Relaxed structures: CrFeNi6

In CrFeNi6, one Ni atom in 24 (next to 2 Cr, 2 Fe and 8 Ni) was replaced by Pt or Au. All runs used one cell of 32 atoms, in which the atoms and the lattice relaxed.

CrFeNi6 (P4/mmm), spin-polarized, relaxed in r2SCAN:
{"group": "P4/mmm", "cell": {"a": 3.529, "c": 7.055}, "sites": [["Cr", "1a", 0, 0, 0], ["Fe", "1b", 0, 0, 0.5], ["Ni", "1c", 0.5, 0.5, 0], ["Ni", "1d", 0.5, 0.5, 0.5], ["Ni", "4i", 0, 0.5, 0.2547]]}

Pt substituting for Ni (next to 2 Cr, 2 Fe and 8 Ni) in CrFeNi6 (P4/mmm), 1 in 24, spin-polarized, relaxed in r2SCAN:
32
Lattice="0 7.0919 0 -7.1012 0 0 3.5506 3.5459 7.095" pbc="T T T"
Ni -3.551 1.773 1.805
Pt 0 1.773 1.782
Ni -5.293 3.575 1.809
Ni -1.809 3.575 1.809
Ni -3.551 5.319 1.817
Ni 0 5.319 1.809
Ni -5.293 7.063 1.809
Ni -1.809 7.063 1.809
Fe -3.551 3.551 3.551
Fe 0 3.589 3.589
Ni -5.319 5.319 3.556
Ni -1.782 5.319 3.556
Fe 0 7.048 3.589
Fe -3.551 7.087 3.551
Ni -5.291 8.865 3.571
Ni -1.81 8.865 3.571
Ni -1.775 3.545 5.287
Ni 1.775 3.545 5.287
Ni -3.551 5.319 5.292
Ni 0 5.319 5.292
Ni -1.775 7.093 5.287
Ni 1.775 7.093 5.287
Ni -3.551 8.865 5.291
Ni 0 8.865 5.275
Ni -1.743 5.319 7.064
Ni 1.743 5.319 7.064
Cr -3.551 7.131 7.067
Cr 0 7.105 7.09
Ni -1.766 8.865 7.089
Ni 1.766 8.865 7.089
Cr -3.551 10.598 7.067
Cr 0 10.625 7.09

Pt substituting for Ni (next to 2 Cr, 2 Fe and 8 Ni) in CrFeNi6 (P4/mmm), 1 in 24, spin-polarized, relaxed in PBEsol:
32
Lattice="0 7.0156 0 -7.0167 0 0 3.5084 3.5078 7.0187" pbc="T T T"
Ni -3.508 1.754 1.749
Ni -5.228 3.537 1.749
Ni -1.789 3.537 1.749
Ni -3.508 5.262 1.747
Ni -5.228 6.987 1.749
Ni -1.789 6.987 1.749
Pt 0 1.754 1.751
Ni 0 5.262 1.756
Fe -3.508 3.513 3.514
Ni -5.254 5.262 3.517
Ni -1.763 5.262 3.517
Fe -3.508 7.011 3.514
Ni -5.23 8.77 3.536
Ni -1.786 8.77 3.536
Fe 0 3.556 3.55
Fe 0 6.968 3.55
Ni -1.755 3.507 5.268
Ni 1.755 3.507 5.268
Ni -3.508 5.262 5.272
Ni 0 5.262 5.272
Ni -1.755 7.016 5.268
Ni 1.755 7.016 5.268
Ni -3.508 8.77 5.262
Ni 0 8.77 5.261
Ni -1.713 5.262 6.993
Ni 1.713 5.262 6.993
Cr 0 7.026 7.014
Cr -3.508 7.054 6.986
Ni -1.746 8.77 7.01
Ni 1.746 8.77 7.01
Cr -3.508 10.485 6.986
Cr 0 10.513 7.014

Au substituting for Ni (next to 2 Cr, 2 Fe and 8 Ni) in CrFeNi6 (P4/mmm), 1 in 24, spin-polarized, relaxed in r2SCAN:
32
Lattice="0 7.1223 0 -7.0938 0 0 3.5469 3.5611 7.1246" pbc="T T T"
Ni -3.547 1.781 1.813
Au 0 1.781 1.791
Ni -5.278 3.602 1.823
Ni -1.816 3.602 1.823
Ni -3.547 5.342 1.828
Ni 0 5.342 1.826
Ni -5.278 7.081 1.823
Ni -1.816 7.081 1.823
Fe -3.547 3.568 3.571
Fe 0 3.626 3.619
Ni -5.312 5.342 3.577
Ni -1.782 5.342 3.577
Fe -3.547 7.115 3.571
Fe 0 7.057 3.619
Ni -5.278 8.903 3.593
Ni -1.816 8.903 3.593
Ni -1.771 3.56 5.303
Ni 1.771 3.56 5.303
Ni -3.547 5.342 5.315
Ni 0 5.342 5.321
Ni -1.771 7.124 5.303
Ni 1.771 7.124 5.303
Ni -3.547 8.903 5.295
Ni 0 8.903 5.293
Ni -1.734 5.342 7.085
Ni 1.734 5.342 7.085
Cr 0 7.135 7.116
Cr -3.547 7.19 7.074
Ni -1.753 8.903 7.118
Ni 1.753 8.903 7.118
Cr -3.547 10.615 7.074
Cr 0 10.671 7.116

Au substituting for Ni (next to 2 Cr, 2 Fe and 8 Ni) in CrFeNi6 (P4/mmm), 1 in 24, spin-polarized, relaxed in PBEsol:
32
Lattice="0 7.0401 0 -7.0091 0 0 3.5045 3.5201 7.045" pbc="T T T"
Ni -3.505 1.76 1.754
Au 0 1.76 1.771
Ni -5.213 3.563 1.757
Ni -1.796 3.563 1.757
Ni -3.505 5.28 1.757
Ni 0 5.28 1.757
Ni -5.213 6.997 1.757
Ni -1.796 6.997 1.757
Fe -3.505 3.527 3.528
Ni -5.248 5.28 3.533
Ni -1.761 5.28 3.533
Fe -3.505 7.034 3.528
Fe 0 3.589 3.58
Fe 0 6.971 3.58
Ni -5.212 8.8 3.562
Ni -1.797 8.8 3.562
Ni -1.75 3.52 5.285
Ni 1.75 3.52 5.285
Ni -3.505 5.28 5.295
Ni 0 5.28 5.291
Ni -1.75 7.04 5.285
Ni 1.75 7.04 5.285
Ni -3.505 8.8 5.28
Ni 0 8.8 5.273
Ni -1.711 5.28 7.011
Ni 1.711 5.28 7.011
Cr 0 7.046 7.041
Cr -3.505 7.107 6.99
Ni -1.734 8.8 7.032
Ni 1.734 8.8 7.032
Cr -3.505 10.494 6.99
Cr 0 10.554 7.041
